Relaxed structures: WSe2

In WSe2, every Se atom was replaced by S or Te. Each began in the structure of WSe2, and the atoms and the lattice relaxed within its symmetry.

WTe2 (P63/mmc), relaxed in LDA (Quantum ESPRESSO):
{"group": "P6_3/mmc", "cell": {"a": 3.489, "c": 13.783}, "sites": [["Te", "4f", "1/3", "2/3", 0.6187], ["W", "2c", "1/3", "2/3", 0.25]]}

WS2 (P63/mmc), held on the lattice of WSe2, relaxed in rev-vdW-DF2 (VASP):
{"group": "P6_3/mmc", "cell": {"a": 3.302, "c": 13.096}, "sites": [["S", "4f", "1/3", "2/3", 0.6326], ["W", "2c", "1/3", "2/3", 0.25]]}
